Relaxed structures: Ca6Ag16N

In Ca6Ag16N, one Ca atom in 12 was replaced by Zr, Cd or Hf. All runs used one cell of 46 atoms, in which the atoms and the lattice relaxed.

Ca6Ag16N (Im-3m), relaxed in HSE06:
{"group": "Im-3m", "cell": {"a": 9.874}, "sites": [["Ag", "8c", 0.25, 0.25, 0.25], ["Ag", "24h", 0, 0.347, 0.347], ["Ca", "12e", 0, 0, 0.2541], ["N", "2a", 0, 0, 0]]}

Ca6Ag16N (Im-3m), relaxed in HSE12s:
{"group": "Im-3m", "cell": {"a": 9.902}, "sites": [["Ag", "8c", 0.25, 0.25, 0.25], ["Ag", "24h", 0, 0.3472, 0.3472], ["Ca", "12e", 0, 0, 0.2528], ["N", "2a", 0, 0, 0]]}

Zr substituting for Ca in Ca6Ag16N (Im-3m), 1 in 12, relaxed in r2SCAN:
{"group": "P4mm", "cell": {"a": 9.792, "c": 9.725}, "sites": [["Ag", "4d", 0.1511, 0.1511, 0.5038], ["Ag", "4d", 0.24, 0.24, 0.7586], ["Ag", "4d", 0.2443, 0.2443, 0.2472], ["Ag", "4d", 0.347, 0.347, 0.0015], ["Ag", "4e", 0, 0.3472, 0.3485], ["Ag", "4e", 0, 0.3478, 0.6535], ["Ag", "4f", 0.154, 0.5, 0.1549], ["Ag", "4f", 0.1582, 0.5, 0.844], ["Ca", "1a", 0, 0, 0.2697], ["Ca", "1b", 0.5, 0.5, 0.2466], ["Ca", "1b", 0.5, 0.5, 0.7573], ["Ca", "4e", 0, 0.2611, 0.9926], ["Ca", "4f", 0.2447, 0.5, 0.5015], ["N", "1a", 0, 0, 0.9514], ["N", "1b", 0.5, 0.5, 0.5012], ["Zr", "1a", 0, 0, 0.7489]]}

Zr substituting for Ca in Ca6Ag16N (Im-3m), 1 in 12, relaxed in PBEsol:
{"group": "P4mm", "cell": {"a": 9.685, "c": 9.634}, "sites": [["Ag", "4d", 0.1509, 0.1509, 0.5035], ["Ag", "4d", 0.2407, 0.2407, 0.7586], ["Ag", "4d", 0.245, 0.245, 0.2476], ["Ag", "4d", 0.3478, 0.3478, 0.0014], ["Ag", "4e", 0, 0.3477, 0.349], ["Ag", "4e", 0, 0.3478, 0.6534], ["Ag", "4f", 0.1531, 0.5, 0.1542], ["Ag", "4f", 0.1565, 0.5, 0.8453], ["Ca", "1a", 0, 0, 0.2704], ["Ca", "1b", 0.5, 0.5, 0.2465], ["Ca", "1b", 0.5, 0.5, 0.7576], ["Ca", "4e", 0, 0.2611, 0.9929], ["Ca", "4f", 0.2439, 0.5, 0.5018], ["N", "1a", 0, 0, 0.9488], ["N", "1b", 0.5, 0.5, 0.5017], ["Zr", "1a", 0, 0, 0.7444]]}

Zr substituting for Ca in Ca6Ag16N (Im-3m), 1 in 12, relaxed in HSE06:
{"group": "P4mm", "cell": {"a": 9.877, "c": 9.849}, "sites": [["Ag", "4d", 0.1529, 0.1529, 0.5051], ["Ag", "4d", 0.2417, 0.2417, 0.7583], ["Ag", "4d", 0.2437, 0.2437, 0.2465], ["Ag", "4d", 0.3474, 0.3474, 0.0018], ["Ag", "4e", 0, 0.3472, 0.3492], ["Ag", "4e", 0, 0.3475, 0.6543], ["Ag", "4f", 0.1531, 0.5, 0.1546], ["Ag", "4f", 0.1569, 0.5, 0.8456], ["Ca", "1a", 0, 0, 0.2781], ["Ca", "1b", 0.5, 0.5, 0.2487], ["Ca", "1b", 0.5, 0.5, 0.7557], ["Ca", "4e", 0, 0.2591, 0.9914], ["Ca", "4f", 0.2465, 0.5, 0.5014], ["N", "1a", 0, 0, 0.9394], ["N", "1b", 0.5, 0.5, 0.5015], ["Zr", "1a", 0, 0, 0.7439]]}

Zr substituting for Ca in Ca6Ag16N (Im-3m), 1 in 12, relaxed in HSE12s:
{"group": "P4mm", "cell": {"a": 9.902, "c": 9.885}, "sites": [["Ag", "4d", 0.1531, 0.1531, 0.5053], ["Ag", "4d", 0.242, 0.242, 0.7581], ["Ag", "4d", 0.2435, 0.2435, 0.2463], ["Ag", "4d", 0.3475, 0.3475, 0.0018], ["Ag", "4e", 0, 0.3473, 0.3494], ["Ag", "4e", 0, 0.3475, 0.6542], ["Ag", "4f", 0.1529, 0.5, 0.1543], ["Ag", "4f", 0.1564, 0.5, 0.8459], ["Ca", "1a", 0, 0, 0.279], ["Ca", "1b", 0.5, 0.5, 0.2495], ["Ca", "1b", 0.5, 0.5, 0.7548], ["Ca", "4e", 0, 0.2577, 0.9912], ["Ca", "4f", 0.2476, 0.5, 0.5014], ["N", "1a", 0, 0, 0.9387], ["N", "1b", 0.5, 0.5, 0.5013], ["Zr", "1a", 0, 0, 0.745]]}

Cd substituting for Ca in Ca6Ag16N (Im-3m), 1 in 12, relaxed in r2SCAN:
{"group": "P4mm", "cell": {"a": 9.766, "c": 9.757}, "sites": [["Ag", "4d", 0.1525, 0.1525, 0.5041], ["Ag", "4d", 0.25, 0.25, 0.2526], ["Ag", "4d", 0.2505, 0.2505, 0.7495], ["Ag", "4d", 0.3457, 0.3457, 0.0015], ["Ag", "4e", 0, 0.3473, 0.3483], ["Ag", "4e", 0, 0.3488, 0.6528], ["Ag", "4f", 0.1511, 0.5, 0.1517], ["Ag", "4f", 0.1532, 0.5, 0.8477], ["Ca", "1a", 0, 0, 0.2608], ["Ca", "1b", 0.5, 0.5, 0.2435], ["Ca", "1b", 0.5, 0.5, 0.7573], ["Ca", "4e", 0, 0.2477, 0.9911], ["Ca", "4f", 0.2452, 0.5, 0.5], ["Cd", "1a", 0, 0, 0.7228], ["N", "1a", 0, 0, 0.022], ["N", "1b", 0.5, 0.5, 0.4971]]}

Cd substituting for Ca in Ca6Ag16N (Im-3m), 1 in 12, relaxed in PBEsol:
{"group": "P4mm", "cell": {"a": 9.683, "c": 9.607}, "sites": [["Ag", "4d", 0.1499, 0.1499, 0.5048], ["Ag", "4d", 0.2491, 0.2491, 0.2527], ["Ag", "4d", 0.2502, 0.2502, 0.7496], ["Ag", "4d", 0.3465, 0.3465, 0.0018], ["Ag", "4e", 0, 0.3474, 0.3486], ["Ag", "4e", 0, 0.349, 0.6526], ["Ag", "4f", 0.1512, 0.5, 0.1518], ["Ag", "4f", 0.1535, 0.5, 0.8476], ["Ca", "1a", 0, 0, 0.2578], ["Ca", "1b", 0.5, 0.5, 0.243], ["Ca", "1b", 0.5, 0.5, 0.758], ["Ca", "4e", 0, 0.2501, 0.9903], ["Ca", "4f", 0.2444, 0.5, 0.5], ["Cd", "1a", 0, 0, 0.7307], ["N", "1a", 0, 0, 0.0135], ["N", "1b", 0.5, 0.5, 0.4979]]}

Cd substituting for Ca in Ca6Ag16N (Im-3m), 1 in 12, relaxed in HSE06:
{"group": "P4mm", "cell": {"a": 9.857, "c": 9.859}, "sites": [["Ag", "4d", 0.1525, 0.1525, 0.5039], ["Ag", "4d", 0.2496, 0.2496, 0.7501], ["Ag", "4d", 0.2502, 0.2502, 0.2527], ["Ag", "4d", 0.3459, 0.3459, 0.0013], ["Ag", "4e", 0, 0.3478, 0.3486], ["Ag", "4e", 0, 0.3489, 0.6525], ["Ag", "4f", 0.1509, 0.5, 0.1512], ["Ag", "4f", 0.1531, 0.5, 0.8475], ["Ca", "1a", 0, 0, 0.2593], ["Ca", "1b", 0.5, 0.5, 0.2455], ["Ca", "1b", 0.5, 0.5, 0.7558], ["Ca", "4e", 0, 0.2452, 0.9913], ["Ca", "4f", 0.2468, 0.5, 0.5005], ["Cd", "1a", 0, 0, 0.7204], ["N", "1a", 0, 0, 0.023], ["N", "1b", 0.5, 0.5, 0.4974]]}

Cd substituting for Ca in Ca6Ag16N (Im-3m), 1 in 12, relaxed in HSE12s:
{"group": "P4mm", "cell": {"a": 9.879, "c": 9.903}, "sites": [["Ag", "4d", 0.1528, 0.1528, 0.5037], ["Ag", "4d", 0.2493, 0.2493, 0.7503], ["Ag", "4d", 0.2505, 0.2505, 0.2527], ["Ag", "4d", 0.346, 0.346, 0.0011], ["Ag", "4e", 0, 0.348, 0.3488], ["Ag", "4e", 0, 0.3489, 0.6525], ["Ag", "4f", 0.1506, 0.5, 0.151], ["Ag", "4f", 0.1529, 0.5, 0.8477], ["Ca", "1a", 0, 0, 0.2589], ["Ca", "1b", 0.5, 0.5, 0.247], ["Ca", "1b", 0.5, 0.5, 0.7543], ["Ca", "4e", 0, 0.2435, 0.9914], ["Ca", "4f", 0.2479, 0.5, 0.5007], ["Cd", "1a", 0, 0, 0.7186], ["N", "1a", 0, 0, 0.0241], ["N", "1b", 0.5, 0.5, 0.4977]]}

Hf substituting for Ca in Ca6Ag16N (Im-3m), 1 in 12, relaxed in r2SCAN:
{"group": "P4mm", "cell": {"a": 9.793, "c": 9.712}, "sites": [["Ag", "4d", 0.15, 0.15, 0.5045], ["Ag", "4d", 0.239, 0.239, 0.7592], ["Ag", "4d", 0.2442, 0.2442, 0.2477], ["Ag", "4d", 0.3471, 0.3471, 0.0016], ["Ag", "4e", 0, 0.3472, 0.3486], ["Ag", "4e", 0, 0.3481, 0.6536], ["Ag", "4f", 0.1538, 0.5, 0.1549], ["Ag", "4f", 0.1586, 0.5, 0.8438], ["Ca", "1a", 0, 0, 0.2693], ["Ca", "1b", 0.5, 0.5, 0.2464], ["Ca", "1b", 0.5, 0.5, 0.7579], ["Ca", "4e", 0, 0.2607, 0.9919], ["Ca", "4f", 0.2447, 0.5, 0.5015], ["Hf", "1a", 0, 0, 0.7471], ["N", "1a", 0, 0, 0.9487], ["N", "1b", 0.5, 0.5, 0.5017]]}

Hf substituting for Ca in Ca6Ag16N (Im-3m), 1 in 12, relaxed in PBEsol:
{"group": "P4mm", "cell": {"a": 9.686, "c": 9.624}, "sites": [["Ag", "4d", 0.1501, 0.1501, 0.5041], ["Ag", "4d", 0.2394, 0.2394, 0.7593], ["Ag", "4d", 0.2449, 0.2449, 0.2479], ["Ag", "4d", 0.3478, 0.3478, 0.0015], ["Ag", "4e", 0, 0.3476, 0.3491], ["Ag", "4e", 0, 0.3481, 0.6533], ["Ag", "4f", 0.1531, 0.5, 0.1543], ["Ag", "4f", 0.157, 0.5, 0.8449], ["Ca", "1a", 0, 0, 0.2697], ["Ca", "1b", 0.5, 0.5, 0.2462], ["Ca", "1b", 0.5, 0.5, 0.7581], ["Ca", "4e", 0, 0.2608, 0.9924], ["Ca", "4f", 0.244, 0.5, 0.5016], ["Hf", "1a", 0, 0, 0.7431], ["N", "1a", 0, 0, 0.9471], ["N", "1b", 0.5, 0.5, 0.5019]]}

Hf substituting for Ca in Ca6Ag16N (Im-3m), 1 in 12, relaxed in HSE06:
{"group": "P4mm", "cell": {"a": 9.88, "c": 9.829}, "sites": [["Ag", "4d", 0.1515, 0.1515, 0.5055], ["Ag", "4d", 0.2415, 0.2415, 0.7582], ["Ag", "4d", 0.2436, 0.2436, 0.2469], ["Ag", "4d", 0.3476, 0.3476, 0.002], ["Ag", "4e", 0, 0.3473, 0.3493], ["Ag", "4e", 0, 0.3474, 0.6545], ["Ag", "4f", 0.153, 0.5, 0.1546], ["Ag", "4f", 0.1571, 0.5, 0.8455], ["Ca", "1a", 0, 0, 0.2758], ["Ca", "1b", 0.5, 0.5, 0.2484], ["Ca", "1b", 0.5, 0.5, 0.7563], ["Ca", "4e", 0, 0.2587, 0.9908], ["Ca", "4f", 0.2465, 0.5, 0.5015], ["Hf", "1a", 0, 0, 0.7426], ["N", "1a", 0, 0, 0.9397], ["N", "1b", 0.5, 0.5, 0.502]]}

Hf substituting for Ca in Ca6Ag16N (Im-3m), 1 in 12, relaxed in HSE12s:
{"group": "P4mm", "cell": {"a": 9.904, "c": 9.867}, "sites": [["Ag", "4d", 0.1518, 0.1518, 0.5057], ["Ag", "4d", 0.242, 0.242, 0.7579], ["Ag", "4d", 0.2436, 0.2436, 0.2468], ["Ag", "4d", 0.3476, 0.3476, 0.002], ["Ag", "4e", 0, 0.3473, 0.3495], ["Ag", "4e", 0, 0.3474, 0.6544], ["Ag", "4f", 0.1528, 0.5, 0.1543], ["Ag", "4f", 0.1566, 0.5, 0.8459], ["Ca", "1a", 0, 0, 0.2772], ["Ca", "1b", 0.5, 0.5, 0.2493], ["Ca", "1b", 0.5, 0.5, 0.7554], ["Ca", "4e", 0, 0.2573, 0.9906], ["Ca", "4f", 0.2476, 0.5, 0.5015], ["Hf", "1a", 0, 0, 0.7434], ["N", "1a", 0, 0, 0.9387], ["N", "1b", 0.5, 0.5, 0.5018]]}
